Relaxed structures: RuCoNiAl3

The Co and Ru atoms of RuCoNiAl3 were arranged in different patterns on the sites that they share. All patterns used one cell of 12 atoms with 4 of these sites, and the atoms and the lattice relaxed.

RuCoNiAl3 (P-3m1), P-3m1 order with 100% unlike pairs, relaxed in PBEsol (VASP):
{"group": "P-3m1", "cell": {"a": 4.091, "c": 9.999}, "sites": [["Al", "2c", 0, 0, 0.2446], ["Al", "2d", "1/3", "2/3", 0.0811], ["Al", "2d", "1/3", "2/3", 0.5857], ["Co", "2d", "1/3", "2/3", 0.8367], ["Ni", "1a", 0, 0, 0], ["Ni", "1b", 0, 0, 0.5], ["Ru", "2d", "1/3", "2/3", 0.3317]]}

RuCoNiAl3 (P-3m1), P-3m1 order with 0% unlike pairs, relaxed in r2SCAN (VASP):
{"group": "P-3m1", "cell": {"a": 4.092, "c": 10.014}, "sites": [["Al", "1a", 0, 0, 0], ["Al", "1b", 0, 0, 0.5], ["Al", "2d", "1/3", "2/3", 0.34], ["Al", "2d", "1/3", "2/3", 0.8281], ["Co", "2d", "1/3", "2/3", 0.5803], ["Ni", "2c", 0, 0, 0.257], ["Ru", "2d", "1/3", "2/3", 0.0902]]}

RuCoNiAl3 (P-3m1), P-3m1 order with 0% unlike pairs, relaxed in PBEsol (VASP):
{"group": "P-3m1", "cell": {"a": 4.092, "c": 10.001}, "sites": [["Al", "1a", 0, 0, 0], ["Al", "1b", 0, 0, 0.5], ["Al", "2d", "1/3", "2/3", 0.3398], ["Al", "2d", "1/3", "2/3", 0.8278], ["Co", "2d", "1/3", "2/3", 0.5803], ["Ni", "2c", 0, 0, 0.256], ["Ru", "2d", "1/3", "2/3", 0.0897]]}
